Relaxed structures: Ti2MoFe

In Ti2MoFe, every Fe atom was replaced by Mn, Co or Ru. Each began in the structure of Ti2MoFe, and the atoms and the lattice relaxed within its symmetry.

Ti2MoRu (P2/m), held on the lattice of Ti2MoFe, relaxed in PBE (GPAW):
{"group": "P2/m", "cell": {"a": 2.767, "b": 4.139, "c": 5.137, "beta": 98.13}, "sites": [["Mo", "1f", 0, 0.5, 0.5], ["Ru", "1e", 0.5, 0.5, 0], ["Ti", "2m", 0.2473, 0, 0.2461]]}
